Relaxed structures: BaCaSn2O6

One point defect at a time was put into BaCaSn2O6: O vacancy (site 1 of 4); O vacancy (site 2 of 4). The perfect cell has 40 atoms. Its lattice was held, and the atoms relaxed.

BaCaSn2O6 (Pmn21), relaxed in HSE06:
{"group": "Pmn2_1", "cell": {"a": 8.063, "b": 5.775, "c": 5.705}, "sites": [["Ba", "2a", 0, 0.2422, 0.9998], ["Ca", "2a", 0, 0.7021, 0.481], ["O", "2a", 0, 0.2798, 0.5467], ["O", "2a", 0, 0.7594, 0.9044], ["O", "4b", 0.2044, 0.9621, 0.2884], ["O", "4b", 0.2171, 0.4917, 0.2392], ["Sn", "4b", 0.249, 0.755, 0.9976]]}

BaCaSn2O6 (Pmn21), relaxed in r2SCAN+rVV10:
{"group": "Pmn2_1", "cell": {"a": 8.053, "b": 5.769, "c": 5.7}, "sites": [["Ba", "2a", 0, 0.243, 0.9995], ["Ca", "2a", 0, 0.7018, 0.482], ["O", "2a", 0, 0.2799, 0.5451], ["O", "2a", 0, 0.7597, 0.903], ["O", "4b", 0.2034, 0.9604, 0.29], ["O", "4b", 0.2184, 0.4913, 0.2388], ["Sn", "4b", 0.2489, 0.7555, 0.9976]]}

A neutral O vacancy (site 1 of 4) in BaCaSn2O6 (Pmn21), 40-atom cell, relaxed in HSE06:
39
Lattice="0 5.7746 5.7055 0 -5.7746 5.7055 8.0629 0 5.7055" pbc="T T T"
O 0 -1.549 2.616
Sn 2.065 -1.417 2.868
Ca 0 1.539 2.985
O 1.677 0.192 4.072
O 1.758 -2.817 4.342
O 1.633 2.888 4.314
O 4.025 1.657 5.433
Ba 0 -1.4 5.695
Sn 2.003 1.421 5.72
Sn 6.055 1.42 5.72
Ca 3.998 -1.697 5.816
Ba 0 4.38 5.755
O 0 -4.384 6.262
O 0 1.347 6.276
O 2.391 -0.209 6.89
O 5.66 -0.214 6.92
O 2.231 -2.94 7.18
O 5.798 -2.925 7.192
O 2.264 2.85 7.192
O 5.832 2.834 7.18
Ba 4.034 -4.371 8.553
Sn 1.917 -1.409 8.564
Sn 5.998 -1.417 8.574
Ba 4.029 1.403 8.553
Ca 0 1.769 8.673
O 3.963 -1.406 9.09
O 4.1 4.369 9.09
O 1.619 0.247 9.783
O 6.386 0.192 9.778
O 6.305 -2.817 10.047
O 6.43 2.888 10.02
O 4.037 1.657 11.138
Sn 2.008 1.42 11.425
Sn 6.06 1.421 11.426
Ca 4.065 -1.697 11.522
O 2.403 -0.214 12.625
O 5.671 -0.209 12.596
Sn 6.146 -1.409 14.269
O 6.444 0.247 15.489

A neutral O vacancy (site 1 of 4) in BaCaSn2O6 (Pmn21), 40-atom cell, relaxed in PBEsol:
39
Lattice="0 5.7832 5.708 0 -5.7832 5.708 8.0604 0 5.708" pbc="T T T"
O 0 -1.577 2.595
Sn 2.064 -1.417 2.871
Ca 0 1.556 2.995
O 1.641 0.205 4.059
O 1.727 -2.82 4.347
O 1.595 2.89 4.311
O 4.023 1.682 5.406
Ba 0 -1.397 5.702
Sn 2 1.42 5.723
Sn 6.054 1.417 5.721
Ca 3.999 -1.717 5.828
Ba 0 4.394 5.757
O 0 -4.393 6.309
O 0 1.334 6.327
O 2.423 -0.226 6.876
O 5.628 -0.231 6.904
O 2.258 -2.946 7.185
O 5.763 -2.926 7.193
O 5.803 2.837 7.185
O 2.297 2.857 7.193
Ba 4.032 -4.385 8.551
Sn 1.935 -1.409 8.571
Sn 5.996 -1.417 8.579
Ba 4.028 1.398 8.551
Ca 0 1.791 8.689
O 3.965 -1.398 9.142
O 4.095 4.385 9.142
O 6.42 0.205 9.767
O 1.583 0.263 9.768
O 6.465 2.89 10.019
O 6.333 -2.82 10.055
O 4.037 1.682 11.114
Sn 2.006 1.417 11.429
Sn 6.06 1.42 11.431
Ca 4.062 -1.717 11.536
O 2.432 -0.231 12.612
O 5.638 -0.226 12.584
Sn 6.125 -1.409 14.279
O 6.478 0.263 15.476

A neutral O vacancy (site 1 of 4) in BaCaSn2O6 (Pmn21), 40-atom cell, relaxed in r2SCAN:
39
Lattice="0 5.7863 5.7173 0 -5.7863 5.7173 8.077 0 5.7173" pbc="T T T"
O 0 -1.547 2.631
Sn 2.069 -1.419 2.875
Ca 0 1.535 2.991
O 1.677 0.193 4.081
O 1.763 -2.827 4.346
O 1.638 2.888 4.318
O 4.032 1.664 5.45
Ba 0 -1.407 5.711
Sn 2.006 1.423 5.733
Sn 6.066 1.422 5.731
Ca 4.008 -1.701 5.827
Ba 0 4.385 5.771
O 0 -4.389 6.281
O 0 1.349 6.295
O 2.405 -0.211 6.901
O 5.667 -0.217 6.931
O 2.236 -2.942 7.189
O 5.816 -2.926 7.203
O 5.841 2.844 7.189
O 2.261 2.86 7.203
Ba 4.041 -4.376 8.572
Sn 1.923 -1.412 8.581
Sn 6.008 -1.419 8.592
Ba 4.036 1.41 8.572
Ca 0 1.778 8.691
O 3.97 -1.411 9.115
O 4.107 4.376 9.115
O 6.4 0.193 9.798
O 1.617 0.251 9.8
O 6.439 2.888 10.035
O 6.314 -2.827 10.064
O 4.045 1.664 11.168
Sn 2.011 1.422 11.448
Ca 4.069 -1.701 11.545
Sn 6.071 1.423 11.45
O 2.41 -0.217 12.649
O 5.672 -0.211 12.619
Sn 6.154 -1.412 14.298
O 6.46 0.251 15.517

A neutral O vacancy (site 1 of 4) in BaCaSn2O6 (Pmn21), 40-atom cell, relaxed in r2SCAN+rVV10:
39
Lattice="0 5.7686 5.6999 0 -5.7686 5.6999 8.0534 0 5.6999" pbc="T T T"
O 0 -1.539 2.631
Sn 2.068 -1.412 2.867
Ca 0 1.541 2.973
O 1.672 0.201 4.062
O 1.769 -2.811 4.342
O 1.637 2.887 4.312
O 4.02 1.658 5.439
Ba 0 -1.403 5.69
Sn 1.999 1.416 5.716
Sn 6.048 1.415 5.713
Ca 3.996 -1.697 5.802
Ba 0 4.371 5.759
O 0 -4.383 6.259
O 0 1.339 6.279
O 2.4 -0.22 6.875
O 5.646 -0.224 6.902
O 2.217 -2.944 7.179
O 5.809 -2.926 7.19
O 2.244 2.843 7.19
O 5.837 2.825 7.179
Ba 4.03 -4.362 8.547
Ba 4.023 1.406 8.547
Sn 1.903 -1.405 8.552
Sn 5.986 -1.412 8.567
Ca 0 1.778 8.659
O 3.952 -1.404 9.086
O 4.101 4.365 9.086
O 6.381 0.201 9.762
O 1.609 0.259 9.761
O 6.284 -2.811 10.042
O 6.417 2.887 10.012
O 4.033 1.658 11.139
Sn 2.005 1.415 11.413
Sn 6.054 1.416 11.415
Ca 4.057 -1.697 11.502
O 2.407 -0.224 12.602
O 5.654 -0.22 12.574
Sn 6.151 -1.405 14.252
O 6.445 0.259 15.461

A neutral O vacancy (site 2 of 4) in BaCaSn2O6 (Pmn21), 40-atom cell, relaxed in HSE06:
39
Lattice="0 5.7746 5.7055 0 -5.7746 5.7055 8.0629 0 5.7055" pbc="T T T"
O 0 -1.578 2.573
Sn 2.026 -1.407 2.856
Ca 0 1.754 3.113
O 1.663 0.243 4.052
O 1.747 -2.793 4.339
O 1.782 2.953 4.374
O 4.087 1.621 5.459
Sn 1.921 -4.361 5.715
Ba 0 -1.354 5.702
Sn 2.047 1.408 5.725
Ba 0 4.346 5.696
Ca 4.025 -1.737 5.786
O 0 1.394 6.2
O 5.701 -0.253 6.895
O 2.396 -0.247 6.879
O 2.199 -2.968 7.237
O 5.798 -2.971 7.214
O 2.265 2.804 7.214
O 5.864 2.807 7.237
O 0 -1.638 8.312
Ba 4.025 -4.378 8.561
Sn 2.024 -1.413 8.565
Sn 6.037 -1.407 8.562
Ba 4.038 1.396 8.561
Ca 0 1.751 8.626
O 4.03 -1.388 9.092
O 4.033 4.387 9.092
O 1.637 0.228 9.713
O 6.4 0.243 9.757
O 6.316 -2.793 10.045
O 6.281 2.953 10.079
O 3.975 1.621 11.165
Sn 6.142 -4.361 11.421
Sn 6.016 1.408 11.431
Ca 4.038 -1.737 11.491
O 2.362 -0.253 12.6
O 5.667 -0.247 12.585
Sn 6.038 -1.413 14.27
O 6.426 0.228 15.419

A neutral O vacancy (site 2 of 4) in BaCaSn2O6 (Pmn21), 40-atom cell, relaxed in PBEsol:
39
Lattice="0 5.7832 5.708 0 -5.7832 5.708 8.0604 0 5.708" pbc="T T T"
O 0 -1.593 2.547
Sn 2.029 -1.406 2.863
Ca 0 1.768 3.124
O 1.631 0.257 4.041
O 1.707 -2.806 4.338
O 1.744 2.952 4.375
O 4.084 1.643 5.433
Sn 1.93 -4.371 5.719
Ba 0 -1.343 5.7
Sn 2.044 1.408 5.731
Ba 0 4.356 5.696
Ca 4.025 -1.756 5.808
O 0 1.394 6.253
O 2.425 -0.262 6.869
O 5.666 -0.268 6.886
O 2.24 -2.967 7.238
O 5.76 -2.969 7.215
O 2.3 2.815 7.215
O 5.82 2.817 7.238
O 0 -1.676 8.282
Ba 4.024 -4.392 8.565
Sn 2.025 -1.412 8.572
Sn 6.032 -1.406 8.571
Ba 4.036 1.391 8.565
Ca 0 1.773 8.643
O 4.028 -1.382 9.15
O 4.032 4.401 9.15
O 1.602 0.241 9.703
O 6.43 0.257 9.749
O 6.353 -2.806 10.046
O 6.316 2.952 10.083
O 3.976 1.643 11.141
Sn 6.131 -4.371 11.427
Sn 6.016 1.408 11.439
Ca 4.036 -1.756 11.516
O 2.395 -0.268 12.595
O 5.635 -0.262 12.577
Sn 6.036 -1.412 14.28
O 6.459 0.241 15.411

A neutral O vacancy (site 2 of 4) in BaCaSn2O6 (Pmn21), 40-atom cell, relaxed in r2SCAN:
39
Lattice="0 5.7863 5.7173 0 -5.7863 5.7173 8.077 0 5.7173" pbc="T T T"
O 0 -1.578 2.587
Sn 2.031 -1.409 2.863
Ca 0 1.757 3.121
O 1.663 0.246 4.057
O 1.757 -2.803 4.346
O 1.788 2.955 4.379
O 4.094 1.626 5.478
Sn 1.926 -4.372 5.729
Ba 0 -1.358 5.713
Sn 2.051 1.411 5.737
Ba 0 4.35 5.71
Ca 4.028 -1.742 5.798
O 0 1.4 6.214
O 2.402 -0.25 6.892
O 5.699 -0.26 6.906
O 2.204 -2.967 7.248
O 5.818 -2.974 7.227
O 2.259 2.812 7.227
O 5.873 2.819 7.248
O 0 -1.646 8.335
Ba 4.034 -4.383 8.581
Sn 2.028 -1.414 8.584
Sn 6.046 -1.409 8.58
Ba 4.043 1.403 8.581
Ca 0 1.758 8.638
O 4.036 -1.393 9.117
O 4.041 4.393 9.117
O 1.636 0.233 9.728
O 6.414 0.246 9.774
O 6.32 -2.803 10.063
O 6.289 2.955 10.096
O 3.983 1.626 11.195
Sn 6.152 -4.372 11.446
Ca 4.049 -1.742 11.515
Sn 6.026 1.411 11.454
O 2.378 -0.26 12.623
O 5.675 -0.25 12.609
Sn 6.049 -1.414 14.301
O 6.441 0.233 15.446

A neutral O vacancy (site 2 of 4) in BaCaSn2O6 (Pmn21), 40-atom cell, relaxed in r2SCAN+rVV10:
39
Lattice="0 5.7686 5.6999 0 -5.7686 5.6999 8.0534 0 5.6999" pbc="T T T"
O 0 -1.571 2.583
Sn 2.025 -1.402 2.854
Ca 0 1.757 3.093
O 1.656 0.253 4.036
O 1.762 -2.784 4.344
O 1.794 2.955 4.374
O 4.087 1.619 5.469
Sn 1.907 -4.361 5.713
Ba 0 -1.353 5.697
Sn 2.047 1.403 5.718
Ba 0 4.332 5.692
Ca 4.017 -1.74 5.772
O 0 1.391 6.193
O 2.399 -0.26 6.863
O 5.68 -0.268 6.875
O 2.175 -2.973 7.24
O 5.813 -2.975 7.215
O 2.241 2.794 7.215
O 5.879 2.795 7.24
O 0 -1.631 8.317
Ba 4.022 -4.368 8.556
Sn 2.022 -1.407 8.558
Sn 6.028 -1.402 8.554
Ba 4.031 1.401 8.556
Ca 0 1.755 8.603
O 4.024 -1.385 9.087
O 4.029 4.383 9.087
O 1.63 0.243 9.691
O 6.397 0.253 9.736
O 6.291 -2.784 10.044
O 6.259 2.955 10.074
O 3.967 1.619 11.169
Sn 6.147 -4.361 11.413
Sn 6.006 1.403 11.418
Ca 4.037 -1.74 11.472
O 2.374 -0.268 12.575
O 5.654 -0.26 12.563
Sn 6.031 -1.407 14.258
O 6.424 0.243 15.391
